Crystal record: SrAl2NbO6 (P-3m1)

SrAl2NbO6 was built from SrAl2HfO6 (P-3m1; itself made from YAlO3 by substitution) by replacing Hf by Nb.

Method
We optimised the atoms and lattice with plane-wave PBE in VASP, keeping the symmetry. For comparison we relaxed it with the machine-learned potential MACE-MPA-0.

Computing times, on virtual CPUs of a shared server
Method | k-points | One run
PBE (VASP) | 11×11×3 | 2.4 min on 1 CPU
MACE-MPA-0 | n/a | under 1 s on 1 CPU
One run is the wall time to compute the 10-atom cell from scratch, at fixed geometry with those k-points, plus any analysis of its bands, orbitals and charges, which differs between methods.

The density of states is a broadened average over interpolated bands, and can be 20% or more from the value at the Fermi level itself.

Structure
{"space_group": "P-3m1 (No. 164)", "abc_angstrom": [3.465, 3.465, 11.583], "angles": [90, 90, 120], "sites": [["O", "2d", 0.3333, 0.6667, 0.123], ["O", "2d", 0.3333, 0.6667, 0.434], ["O", "2c", 0, 0, 0.3036], ["Al", "2d", 0.3333, 0.6667, 0.2702], ["Sr", "1a", 0, 0, 0], ["Nb", "1b", 0, 0, 0.5]]}

Properties
Property | Method and value
Formation energy (eV/atom) | PBE gives −2.615, MACE-MPA-0 gives −2.760
Volume per atom (Å³) | PBE gives 12.04, MACE-MPA-0 gives 12.12
Bulk modulus (GPa) | MACE-MPA-0 gives 143
Density of states at E_F (states/eV per atom) | PBE gives 0.49

It has no band gap in PBE, and the states at the Fermi level are mainly Nb d.

Stability
At 0 K, MACE-MPA-0 finds a vibration that is very soft or unstable.